Relaxed structures: Sn2Si2Ge3

In Sn2Si2Ge3, one Sn atom in 12 (site 2 of 4) was replaced by Ga or In. All runs used one cell of 42 atoms, in which the atoms and the lattice relaxed.

Sn2Si2Ge3 (Cm), relaxed in r2SCAN (our DFT code):
{"group": "Cm", "cell": {"a": 7.191, "b": 4.151, "c": 23.856, "beta": 95.77}, "sites": [["Ge", "2a", 0.0697, 0, 0.2091], ["Ge", "2a", 0.1042, 0, 0.313], ["Ge", "2a", 0.1486, 0.5, 0.9454], ["Ge", "2a", 0.183, 0.5, 0.0489], ["Ge", "2a", 0.2817, 0.5, 0.3454], ["Ge", "2a", 0.4314, 0.5, 0.7937], ["Si", "2a", 0.2144, 0, 0.6432], ["Si", "2a", 0.3155, 0.5, 0.4466], ["Si", "2a", 0.3599, 0, 0.0796], ["Si", "2a", 0.3928, 0, 0.1786], ["Sn", "2a", 0.0348, 0.5, 0.6044], ["Sn", "2a", 0.2509, 0, 0.7525], ["Sn", "2a", 0.4682, 0.5, 0.9046], ["Sn", "2a", 0.495, 0, 0.485]]}

Sn2Si2Ge3 (Cm), relaxed in r2SCAN+D3(BJ) (our DFT code):
{"group": "Cm", "cell": {"a": 7.161, "b": 4.134, "c": 23.762, "beta": 95.77}, "sites": [["Ge", "2a", 0.0697, 0, 0.2092], ["Ge", "2a", 0.1042, 0, 0.313], ["Ge", "2a", 0.1485, 0.5, 0.9455], ["Ge", "2a", 0.183, 0.5, 0.0489], ["Ge", "2a", 0.2817, 0.5, 0.3453], ["Ge", "2a", 0.4313, 0.5, 0.7937], ["Si", "2a", 0.2144, 0, 0.6431], ["Si", "2a", 0.3155, 0.5, 0.4466], ["Si", "2a", 0.3599, 0, 0.0795], ["Si", "2a", 0.3929, 0, 0.1787], ["Sn", "2a", 0.0347, 0.5, 0.6043], ["Sn", "2a", 0.2509, 0, 0.7524], ["Sn", "2a", 0.4682, 0.5, 0.9045], ["Sn", "2a", 0.495, 0, 0.4851]]}

Sn2Si2Ge3 (Cm), relaxed in LDA (CP2K):
{"group": "Cm", "cell": {"a": 7.079, "b": 4.087, "c": 23.454, "beta": 95.78}, "sites": [["Ge", "2a", 0.0698, 0, 0.2095], ["Ge", "2a", 0.1044, 0, 0.3135], ["Ge", "2a", 0.1483, 0.5, 0.9447], ["Ge", "2a", 0.1829, 0.5, 0.0485], ["Ge", "2a", 0.2818, 0.5, 0.3457], ["Ge", "2a", 0.4312, 0.5, 0.7933], ["Si", "2a", 0.2143, 0, 0.6431], ["Si", "2a", 0.3158, 0.5, 0.4474], ["Si", "2a", 0.3597, 0, 0.079], ["Si", "2a", 0.3929, 0, 0.1787], ["Sn", "2a", 0.0348, 0.5, 0.6044], ["Sn", "2a", 0.2509, 0, 0.7524], ["Sn", "2a", 0.4681, 0.5, 0.9041], ["Sn", "2a", 0.4952, 0, 0.4857]]}

Ga substituting for Sn (site 2 of 4) in Sn2Si2Ge3 (Cm), 1 in 12, relaxed in r2SCAN (our DFT code):
42
Lattice="0.0011 7.1574 -0.0003 6.2001 3.5796 -0.0006 -2.0648 -1.1921 -23.6514" pbc="T T T"
Ge -0.001 -0.001 -22.516
Ge 2.069 3.583 -22.516
Ge 4.139 7.157 -22.517
Si 2.068 1.194 -21.791
Si 0.002 4.773 -21.785
Si 4.135 4.773 -21.786
Si 2.068 1.194 -19.438
Si 0.002 4.773 -19.434
Si 4.135 4.773 -19.434
Ge 0.002 2.387 -18.709
Ge 4.135 2.387 -18.708
Ge 2.069 5.966 -18.709
Ge 0.002 2.386 -16.24
Ge 4.134 2.387 -16.237
Ge 2.069 5.966 -16.24
Ge 0.002 0.001 -15.463
Ge 2.067 3.581 -15.463
Ge 4.136 7.157 -15.464
Si 0.002 0.001 -13.061
Si 2.065 3.58 -13.061
Si 4.134 7.156 -13.062
Sn 2.07 1.195 -12.14
Sn -0.003 4.773 -12.14
Sn 4.134 4.768 -12.14
Sn 2.093 1.208 -9.308
Sn 4.134 4.742 -9.308
Sn -0.025 4.787 -9.307
Si 0.001 2.386 -8.418
Si 2.068 5.965 -8.418
Si 4.134 2.387 -8.3
Ga 4.135 2.388 -5.883
Sn 0.003 2.387 -5.825
Sn 2.069 5.966 -5.825
Ge -0.119 -0.069 -4.948
Ge 2.188 3.51 -4.948
Ge 4.135 7.297 -4.948
Sn -0.002 -0.001 -2.329
Sn 2.069 3.578 -2.33
Sn 4.134 7.16 -2.33
Ge 2.067 1.193 -1.319
Ge 0.001 4.772 -1.319
Ge 4.134 4.772 -1.319

Ga substituting for Sn (site 2 of 4) in Sn2Si2Ge3 (Cm), 1 in 12, relaxed in PBEsol (our DFT code):
42
Lattice="0.0014 7.1445 -0.0004 6.1894 3.5735 -0.0008 -2.0608 -1.1898 -23.5847" pbc="T T T"
Ge -0.001 0 -22.443
Ge 2.066 3.577 -22.443
Ge 4.132 7.145 -22.443
Si 2.065 1.192 -21.729
Si 0.003 4.764 -21.723
Si 4.129 4.765 -21.723
Si 2.065 1.192 -19.378
Si 0.003 4.764 -19.374
Si 4.129 4.765 -19.374
Ge 0.003 2.383 -18.661
Ge 4.128 2.383 -18.659
Ge 2.066 5.956 -18.661
Ge 0.003 2.382 -16.192
Ge 4.128 2.383 -16.189
Ge 2.066 5.956 -16.192
Ge 0.003 0.002 -15.424
Ge 2.064 3.575 -15.424
Ge 4.129 7.145 -15.425
Si 0.002 0.001 -13.024
Si 2.062 3.574 -13.024
Si 4.128 7.143 -13.024
Sn 2.066 1.193 -12.105
Sn -0.002 4.765 -12.104
Sn 4.127 4.76 -12.105
Sn 2.088 1.206 -9.285
Sn 4.127 4.736 -9.285
Sn -0.023 4.777 -9.284
Si 0.001 2.382 -8.394
Si 2.064 5.954 -8.395
Si 4.127 2.382 -8.284
Ga 4.128 2.383 -5.877
Sn 0.003 2.383 -5.807
Sn 2.066 5.956 -5.807
Ge -0.124 -0.071 -4.939
Ge 2.189 3.501 -4.939
Ge 4.128 7.29 -4.94
Sn 0 0 -2.325
Sn 2.065 3.572 -2.326
Sn 4.128 7.146 -2.326
Ge 2.065 1.192 -1.312
Ge 0 4.764 -1.312
Ge 4.127 4.762 -1.312

Ga substituting for Sn (site 2 of 4) in Sn2Si2Ge3 (Cm), 1 in 12, relaxed in r2SCAN+D3(BJ) (our DFT code):
42
Lattice="0.001 7.1259 -0.0003 6.1728 3.5639 -0.0006 -2.0559 -1.187 -23.5629" pbc="T T T"
Ge -0.001 -0.001 -22.432
Ge 2.059 3.567 -22.432
Ge 4.12 7.126 -22.432
Si 2.059 1.189 -21.71
Si 0.002 4.752 -21.704
Si 4.117 4.752 -21.705
Si 2.059 1.189 -19.364
Si 0.002 4.752 -19.36
Si 4.117 4.752 -19.36
Ge 0.002 2.376 -18.638
Ge 4.116 2.377 -18.636
Ge 2.06 5.94 -18.638
Ge 0.002 2.376 -16.178
Ge 4.116 2.376 -16.176
Ge 2.06 5.94 -16.179
Ge 0.002 0.001 -15.405
Ge 2.058 3.565 -15.405
Ge 4.117 7.126 -15.405
Si 0.002 0.001 -13.013
Si 2.056 3.565 -13.013
Si 4.116 7.124 -13.013
Sn 2.061 1.19 -12.092
Sn 4.116 4.747 -12.092
Sn -0.003 4.752 -12.091
Sn 2.084 1.203 -9.275
Sn 4.115 4.721 -9.275
Sn -0.026 4.766 -9.274
Si 0 2.375 -8.386
Si 2.058 5.938 -8.386
Si 4.115 2.376 -8.267
Ga 4.118 2.377 -5.863
Sn 0.003 2.377 -5.804
Sn 2.061 5.94 -5.804
Ge -0.119 -0.069 -4.93
Ge 2.18 3.495 -4.93
Ge 4.118 7.267 -4.93
Sn -0.001 -0.001 -2.324
Sn 2.059 3.563 -2.324
Sn 4.116 7.128 -2.324
Ge 2.058 1.188 -1.313
Ge 0 4.751 -1.313
Ge 4.115 4.75 -1.314

Ga substituting for Sn (site 2 of 4) in Sn2Si2Ge3 (Cm), 1 in 12, relaxed in HSE06 (our DFT code):
42
Lattice="0.0019 7.1387 -0.0003 6.1851 3.571 -0.0007 -2.0598 -1.1892 -23.7704" pbc="T T T"
Ge -0.001 0 -22.637
Ge 2.064 3.574 -22.638
Ge 4.129 7.139 -22.638
Si 2.064 1.191 -21.895
Si 0.003 4.76 -21.889
Si 4.126 4.761 -21.889
Si 2.064 1.191 -19.54
Si 0.003 4.76 -19.536
Si 4.126 4.761 -19.537
Ge 0.002 2.38 -18.791
Ge 4.124 2.381 -18.79
Ge 2.064 5.951 -18.791
Ge 0.002 2.38 -16.323
Ge 4.124 2.381 -16.322
Ge 2.064 5.951 -16.324
Ge 0.002 0.001 -15.527
Ge 2.062 3.571 -15.527
Ge 4.126 7.139 -15.527
Si 0.002 0.001 -13.124
Si 2.062 3.571 -13.124
Si 4.126 7.139 -13.125
Sn 2.065 1.192 -12.191
Sn -0.001 4.761 -12.19
Sn 4.125 4.758 -12.191
Sn 2.087 1.205 -9.366
Sn 4.126 4.734 -9.366
Sn -0.021 4.774 -9.366
Si 0.001 2.38 -8.46
Si 2.064 5.95 -8.461
Si 4.124 2.381 -8.358
Sn 0.003 2.381 -5.871
Ga 4.126 2.382 -5.938
Sn 2.065 5.951 -5.871
Ge -0.117 -0.068 -4.965
Ge 2.178 3.502 -4.965
Ge 4.124 7.274 -4.965
Sn -0.002 -0.001 -2.346
Sn 2.065 3.569 -2.346
Sn 4.125 7.143 -2.346
Ge 2.06 1.189 -1.323
Ge 0 4.758 -1.323
Ge 4.123 4.76 -1.324

Ga substituting for Sn (site 2 of 4) in Sn2Si2Ge3 (Cm), 1 in 12, relaxed in LDA (CP2K):
42
Lattice="0.0012 7.0518 -0.0005 6.1087 3.5269 -0.001 -2.0333 -1.1739 -23.2564" pbc="T T T"
Ge 0.001 0 -22.152
Ge 2.039 3.531 -22.153
Ge 4.079 7.053 -22.153
Si 2.039 1.177 -21.438
Si 0.003 4.703 -21.433
Si 4.076 4.703 -21.434
Si 2.039 1.177 -19.108
Si 0.003 4.703 -19.104
Si 4.075 4.703 -19.105
Ge 0.003 2.352 -18.391
Ge 4.075 2.353 -18.39
Ge 2.04 5.879 -18.392
Ge 0.003 2.352 -15.958
Ge 4.074 2.352 -15.956
Ge 2.039 5.878 -15.958
Ge 0.003 0.002 -15.198
Ge 2.038 3.528 -15.198
Ge 4.075 7.052 -15.199
Si 0.001 0.001 -12.823
Si 2.036 3.527 -12.824
Si 4.074 7.051 -12.824
Sn 2.039 1.177 -11.924
Sn -0.001 4.702 -11.924
Sn 4.073 4.699 -11.925
Sn 2.062 1.19 -9.154
Sn -0.02 4.716 -9.154
Sn 4.075 4.676 -9.155
Si 0.002 2.352 -8.28
Si 2.039 5.878 -8.28
Si 4.075 2.353 -8.175
Ga 4.074 2.352 -5.788
Sn 0 2.351 -5.726
Sn 2.037 5.877 -5.727
Ge -0.115 -0.066 -4.872
Ge 2.151 3.459 -4.873
Ge 4.072 7.185 -4.873
Sn 0 0 -2.294
Sn 2.039 3.526 -2.295
Sn 4.074 7.055 -2.296
Ge 2.039 1.177 -1.316
Ge 0.001 4.702 -1.317
Ge 4.074 4.701 -1.317

In substituting for Sn (site 2 of 4) in Sn2Si2Ge3 (Cm), 1 in 12, relaxed in r2SCAN (our DFT code):
42
Lattice="0.001 7.1776 -0.0002 6.2175 3.5897 -0.0005 -2.0711 -1.1958 -23.7833" pbc="T T T"
Ge 0.003 0.002 -22.612
Ge 2.074 3.587 -22.612
Ge 4.145 7.18 -22.613
Si 2.073 1.197 -21.882
Si 0.002 4.785 -21.888
Si 4.146 4.786 -21.888
Si 2.073 1.197 -19.532
Si 0.002 4.786 -19.536
Si 4.146 4.787 -19.536
Ge 0.001 2.394 -18.808
Ge 4.147 2.394 -18.812
Ge 2.075 5.982 -18.809
Ge 0.001 2.393 -16.338
Ge 4.146 2.394 -16.344
Ge 2.074 5.982 -16.338
Ge -0.001 0 -15.567
Ge 2.076 3.588 -15.567
Ge 4.147 7.181 -15.567
Si -0.004 -0.003 -13.165
Si 2.078 3.586 -13.165
Si 4.146 7.184 -13.165
Sn 0.008 4.781 -12.25
Sn 4.145 4.794 -12.25
Sn 2.065 1.192 -12.25
Sn 2.073 1.197 -9.415
Sn 0.002 4.785 -9.416
Sn 4.146 4.787 -9.416
Si 0.001 2.393 -8.478
Si 4.146 2.393 -8.521
Si 2.074 5.982 -8.478
In 4.146 2.394 -5.958
Sn 0.002 2.393 -5.868
Sn 2.074 5.982 -5.869
Ge -0.027 -0.015 -4.896
Ge 2.1 3.574 -4.896
Ge 4.146 7.21 -4.896
Sn 0.012 0.007 -2.282
Sn 2.061 3.596 -2.281
Sn 4.146 7.164 -2.282
Ge 2.082 1.202 -1.285
Ge -0.009 4.791 -1.285
Ge 4.145 4.774 -1.285

In substituting for Sn (site 2 of 4) in Sn2Si2Ge3 (Cm), 1 in 12, relaxed in PBEsol (our DFT code):
42
Lattice="0.0013 7.163 -0.0003 6.2052 3.5826 -0.0006 -2.0667 -1.1932 -23.7168" pbc="T T T"
Ge 0.003 0.002 -22.539
Ge 2.071 3.581 -22.539
Ge 4.138 7.166 -22.539
Si 2.07 1.195 -21.82
Si 0.003 4.776 -21.825
Si 4.139 4.777 -21.826
Si 2.07 1.195 -19.472
Si 0.003 4.776 -19.476
Si 4.139 4.777 -19.476
Ge 0.002 2.389 -18.76
Ge 4.139 2.39 -18.765
Ge 2.071 5.97 -18.76
Ge 0.002 2.389 -16.29
Ge 4.139 2.39 -16.297
Ge 2.071 5.97 -16.29
Ge -0.001 0 -15.528
Ge 2.073 3.581 -15.528
Ge 4.139 7.167 -15.529
Si -0.005 -0.003 -13.127
Si 2.075 3.579 -13.128
Si 4.138 7.17 -13.128
Sn 2.06 1.19 -12.214
Sn 0.009 4.771 -12.214
Sn 4.137 4.785 -12.215
Sn 2.066 1.193 -9.392
Sn 0.005 4.774 -9.393
Sn 4.138 4.78 -9.393
Si 0.001 2.388 -8.453
Si 4.138 2.389 -8.505
Si 2.07 5.97 -8.453
In 4.138 2.389 -5.954
Sn 0.001 2.388 -5.852
Sn 2.07 5.97 -5.852
Ge -0.034 -0.02 -4.887
Ge 2.103 3.562 -4.887
Ge 4.138 7.203 -4.888
Sn 0.014 0.008 -2.277
Sn 2.055 3.59 -2.277
Sn 4.138 7.147 -2.277
Ge 2.08 1.201 -1.277
Ge -0.011 4.782 -1.277
Ge 4.137 4.762 -1.278

In substituting for Sn (site 2 of 4) in Sn2Si2Ge3 (Cm), 1 in 12, relaxed in r2SCAN+D3(BJ) (our DFT code):
42
Lattice="0.0011 7.1464 -0.0002 6.1905 3.5741 -0.0005 -2.0621 -1.1906 -23.6939" pbc="T T T"
Ge 0.003 0.002 -22.527
Ge 2.065 3.572 -22.527
Ge 4.127 7.149 -22.527
Si 2.064 1.192 -21.8
Si 0.002 4.765 -21.806
Si 4.128 4.766 -21.806
Si 2.064 1.192 -19.457
Si 0.002 4.765 -19.461
Si 4.129 4.766 -19.461
Ge 0.001 2.383 -18.736
Ge 4.129 2.384 -18.74
Ge 2.066 5.956 -18.737
Ge 0.001 2.383 -16.276
Ge 4.128 2.384 -16.282
Ge 2.065 5.956 -16.276
Ge -0.001 -0.001 -15.508
Ge 2.067 3.573 -15.508
Ge 4.129 7.15 -15.509
Si -0.005 -0.003 -13.115
Si 2.069 3.571 -13.115
Si 4.128 7.153 -13.116
Sn 2.056 1.187 -12.202
Sn 0.008 4.76 -12.202
Sn 4.127 4.773 -12.202
Sn 2.063 1.191 -9.382
Sn 0.003 4.764 -9.383
Sn 4.128 4.767 -9.383
Si 4.128 2.383 -8.491
Si 0.001 2.382 -8.445
Si 2.065 5.956 -8.446
In 4.128 2.383 -5.94
Sn 0.002 2.383 -5.848
Sn 2.066 5.956 -5.848
Ge -0.028 -0.016 -4.878
Ge 2.092 3.557 -4.878
Ge 4.128 7.18 -4.878
Sn 0.012 0.007 -2.275
Sn 2.052 3.581 -2.275
Sn 4.128 7.133 -2.275
Ge 2.074 1.197 -1.279
Ge -0.01 4.77 -1.279
Ge 4.127 4.753 -1.279

In substituting for Sn (site 2 of 4) in Sn2Si2Ge3 (Cm), 1 in 12, relaxed in HSE06 (our DFT code):
42
Lattice="0.0003 7.1601 0 6.2013 3.5803 -0.0001 -2.067 -1.1934 -23.8847" pbc="T T T"
Ge 0.002 0.001 -22.717
Ge 2.068 3.578 -22.717
Ge 4.133 7.162 -22.717
Si 2.067 1.193 -21.97
Si 0.001 4.773 -21.976
Si 4.134 4.774 -21.976
Si 2.067 1.193 -19.618
Si 0.001 4.773 -19.622
Si 4.134 4.774 -19.622
Ge 0 2.387 -18.876
Ge 4.135 2.387 -18.88
Ge 2.067 5.966 -18.876
Ge 0 2.387 -16.408
Ge 4.135 2.387 -16.414
Ge 2.067 5.966 -16.408
Ge -0.002 -0.001 -15.619
Ge 2.069 3.578 -15.619
Ge 4.134 7.163 -15.619
Si -0.005 -0.003 -13.215
Si 2.073 3.577 -13.215
Si 4.134 7.167 -13.215
Sn 2.059 1.189 -12.293
Sn 0.008 4.769 -12.293
Sn 4.134 4.783 -12.293
Sn 2.066 1.193 -9.466
Sn 0.002 4.773 -9.466
Sn 4.135 4.775 -9.466
Si 4.134 2.387 -8.567
Si 0 2.387 -8.52
Si 2.067 5.967 -8.52
In 4.134 2.387 -6.009
Sn 0 2.387 -5.914
Sn 2.068 5.967 -5.914
Ge -0.028 -0.016 -4.909
Ge 2.095 3.564 -4.908
Ge 4.134 7.192 -4.908
Sn 0.013 0.008 -2.293
Sn 2.055 3.588 -2.293
Sn 4.135 7.146 -2.293
Ge 2.077 1.199 -1.291
Ge -0.01 4.78 -1.291
Ge 4.134 4.761 -1.291

In substituting for Sn (site 2 of 4) in Sn2Si2Ge3 (Cm), 1 in 12, relaxed in LDA (CP2K):
42
Lattice="0.0011 7.0705 -0.0003 6.1248 3.5362 -0.0005 -2.0402 -1.1779 -23.3876" pbc="T T T"
Ge 0.003 0.002 -22.247
Ge 2.043 3.534 -22.248
Ge 4.083 7.073 -22.248
Si 2.043 1.179 -21.528
Si 0.002 4.714 -21.535
Si 4.085 4.715 -21.535
Si 2.043 1.179 -19.201
Si 0.002 4.714 -19.205
Si 4.085 4.715 -19.206
Ge 0.001 2.358 -18.489
Ge 4.085 2.359 -18.494
Ge 2.044 5.893 -18.49
Ge 0.001 2.358 -16.055
Ge 4.085 2.358 -16.062
Ge 2.044 5.893 -16.055
Ge -0.001 -0.001 -15.3
Ge 2.045 3.535 -15.301
Ge 4.085 7.075 -15.301
Si -0.005 -0.003 -12.926
Si 2.047 3.533 -12.926
Si 4.084 7.077 -12.926
Sn 2.034 1.174 -12.032
Sn 0.009 4.709 -12.033
Sn 4.083 4.723 -12.033
Sn 2.04 1.178 -9.26
Sn 0.003 4.713 -9.26
Sn 4.084 4.717 -9.261
Si 4.084 2.358 -8.391
Si 0.001 2.357 -8.34
Si 2.043 5.893 -8.34
In 4.084 2.358 -5.862
Sn 0.001 2.358 -5.771
Sn 2.044 5.893 -5.771
Ge -0.023 -0.013 -4.822
Ge 2.065 3.522 -4.822
Ge 4.084 7.098 -4.823
Sn 0.012 0.007 -2.248
Sn 2.03 3.542 -2.248
Sn 4.084 7.058 -2.249
Ge 2.051 1.184 -1.282
Ge -0.008 4.719 -1.282
Ge 4.084 4.704 -1.283
